Relaxed structures: ZnNbF6

Films of ZnNbF6 with (11-20) faces were cut to different thicknesses. Each has the bulk's composition, and bare surfaces. The in-plane lattice was held at the bulk's, and all atoms relaxed.

ZnNbF6 (P312), relaxed in PBEsol:
{"group": "P312", "cell": {"a": 4.989, "c": 4.778}, "sites": [["F", "6l", 0.0239, 0.3391, 0.2535], ["Nb", "1d", "1/3", "2/3", 0.5], ["Zn", "1a", 0, 0, 0]]}

The (11-20) surface of ZnNbF6 (P312), 7.5 Å film, relaxed in r2SCAN:
24
Lattice="4.7966 0 0 0 8.5871 0 0 0 19.8" pbc="T T F"
F 2.558 0.438 5.744
F 0.87 5.798 6.431
F 1.196 2.783 6.55
Nb 2.429 1.392 7.283
Zn 0.2 4.388 7.284
F 3.612 2.93 7.612
F 3.625 0.161 8.361
F 3.536 5.513 8.366
F 1.242 1.221 8.821
F 1.261 4.223 9.037
F 1.2 7.034 9.191
Nb 2.398 5.618 9.9
Zn 0 8.492 9.9
F 3.596 7.034 10.609
F 3.536 4.223 10.763
F 3.555 1.221 10.979
F 1.171 0.161 11.439
F 1.26 5.513 11.434
F 1.185 2.93 12.188
Nb 2.368 1.392 12.517
Zn 4.597 4.388 12.516
F 3.6 2.783 13.25
F 3.927 5.798 13.369
F 2.238 0.438 14.056

The (11-20) surface of ZnNbF6 (P312), 7.5 Å film, relaxed in PBEsol:
24
Lattice="4.7774 0 0 0 8.6416 0 0 0 19.8" pbc="T T F"
F 2.546 0.454 5.772
F 0.644 5.796 6.179
F 1.276 2.836 6.55
Zn 0.213 4.445 7.242
Nb 2.444 1.425 7.3
F 3.671 2.904 7.633
F 3.586 0.16 8.382
F 3.537 5.546 8.364
F 1.219 1.222 8.79
F 1.265 4.279 8.987
F 1.197 7.062 9.161
Nb 2.389 5.653 9.9
Zn 0 8.506 9.9
F 3.581 7.062 10.639
F 3.513 4.279 10.813
F 3.559 1.222 11.01
F 1.191 0.16 11.418
F 1.241 5.546 11.436
F 1.107 2.904 12.167
Nb 2.334 1.425 12.5
Zn 4.564 4.445 12.558
F 3.502 2.836 13.25
F 4.134 5.796 13.621
F 2.232 0.454 14.028

The (11-20) surface of ZnNbF6 (P312), 10.0 Å film, relaxed in r2SCAN:
32
Lattice="4.7966 0 0 0 8.5871 0 0 0 22.2945" pbc="T T F"
F 2.45 0.35 5.961
F 1.051 5.506 6.36
F 0.79 2.432 6.82
Zn 0.1 4.306 7.26
Nb 2.388 1.405 7.439
F 3.243 3.176 7.464
F 3.943 0.449 8.321
F 3.565 5.633 8.318
F 1.182 4.293 9.033
F 1.19 7.146 9.108
F 1.523 1.246 9.169
Nb 2.365 5.698 9.801
Zn 0.061 8.564 10.016
F 3.563 7.121 10.559
F 3.515 4.305 10.693
F 3.655 1.342 10.95
F 1.142 5.635 11.345
F 1.281 0.012 11.601
F 1.234 2.827 11.735
Zn 4.736 4.27 12.278
Nb 2.431 1.405 12.493
F 3.273 5.54 13.126
F 3.607 2.852 13.187
F 3.615 -0.001 13.261
F 1.232 1.339 13.977
F 0.854 4.743 13.973
F 1.554 7.47 14.83
Nb 2.409 5.698 14.855
Zn 4.697 0.012 15.035
F 4.007 6.725 15.475
F 3.746 1.213 15.935
F 2.347 4.643 16.334

The (11-20) surface of ZnNbF6 (P312), 10.0 Å film, relaxed in PBEsol:
32
Lattice="4.7774 0 0 0 8.6416 0 0 0 22.2945" pbc="T T F"
F 2.415 0.409 5.938
F 0.972 5.475 6.168
F 0.763 2.447 6.857
Zn 0.057 4.382 7.219
Nb 2.372 1.447 7.429
F 3.195 3.214 7.413
F 3.925 0.472 8.267
F 3.527 5.67 8.284
F 1.166 4.358 9.002
F 1.524 1.21 9.141
F 1.188 7.164 9.116
Nb 2.346 5.712 9.819
Zn 0.032 8.586 9.987
F 3.524 7.141 10.568
F 3.507 4.354 10.704
F 3.657 1.33 10.908
F 1.121 5.65 11.387
F 1.271 0.033 11.591
F 1.253 2.82 11.727
Zn 4.745 4.265 12.307
Nb 2.431 1.391 12.475
F 3.59 2.844 13.179
F 3.253 5.531 13.154
F 3.611 0.038 13.293
F 1.251 1.349 14.01
F 0.852 4.793 14.028
Nb 2.405 5.768 14.866
F 1.582 7.535 14.881
Zn 4.72 0.062 15.075
F 4.014 6.767 15.437
F 3.806 1.154 16.126
F 2.363 4.73 16.356

The (11-20) surface of ZnNbF6 (P312), 12.5 Å film, relaxed in r2SCAN:
40
Lattice="4.7966 0 0 0 8.5871 0 0 0 24.7891" pbc="T T F"
F 2.484 0.452 5.835
F 1.071 5.549 6.449
F 0.811 2.488 6.799
Zn 0.112 4.336 7.328
Nb 2.401 1.421 7.372
F 3.267 3.182 7.521
F 3.928 0.402 8.238
F 3.568 5.625 8.39
F 1.511 1.186 9.08
F 1.191 4.282 9.107
F 1.16 7.077 9.163
Nb 2.371 5.683 9.882
Zn 0.025 8.555 9.948
F 3.544 7.144 10.599
F 3.541 4.346 10.804
F 3.642 1.355 10.859
F 1.229 0.046 11.546
F 1.213 5.631 11.476
F 1.199 2.816 11.639
Nb 2.398 1.424 12.395
Zn 0 4.266 12.395
F 3.598 2.816 13.15
F 3.567 0.046 13.244
F 3.583 5.631 13.313
F 1.154 1.355 13.93
F 1.256 4.346 13.985
F 1.253 7.144 14.19
Zn 4.772 8.555 14.841
Nb 2.425 5.683 14.907
F 3.636 7.077 15.626
F 3.286 1.186 15.709
F 3.606 4.282 15.682
F 1.229 5.625 16.399
F 0.868 0.402 16.551
F 1.529 3.182 17.268
Nb 2.395 1.421 17.417
Zn 4.685 4.336 17.461
F 3.985 2.488 17.99
F 3.725 5.549 18.34
F 2.313 0.452 18.954

The (11-20) surface of ZnNbF6 (P312), 12.5 Å film, relaxed in PBEsol:
40
Lattice="4.7774 0 0 0 8.6416 0 0 0 24.7891" pbc="T T F"
F 2.447 0.501 5.839
F 0.981 5.523 6.23
F 0.775 2.493 6.838
Zn 0.066 4.417 7.268
Nb 2.381 1.471 7.374
F 3.209 3.233 7.443
F 3.915 0.453 8.2
F 3.523 5.673 8.333
F 1.514 1.166 9.065
F 1.169 4.353 9.054
F 1.165 7.113 9.146
Nb 2.349 5.702 9.879
Zn 0.003 8.583 9.927
F 3.508 7.165 10.579
F 3.624 1.338 10.838
F 3.528 4.381 10.764
F 1.22 0.045 11.532
F 1.188 5.639 11.483
F 1.213 2.813 11.647
Nb 2.389 1.4 12.395
Zn 0 4.265 12.395
F 3.564 2.813 13.142
F 3.558 0.045 13.257
F 3.589 5.639 13.306
F 1.153 1.338 13.951
F 1.249 4.381 14.025
F 1.269 7.165 14.21
Nb 2.429 5.702 14.911
Zn 4.775 8.583 14.862
F 3.613 7.113 15.643
F 3.263 1.166 15.724
F 3.609 4.353 15.736
F 1.255 5.673 16.456
F 0.862 0.453 16.589
F 1.569 3.233 17.346
Nb 2.397 1.471 17.415
Zn 4.711 4.417 17.521
F 4.002 2.493 17.951
F 3.796 5.523 18.559
F 2.331 0.501 18.95
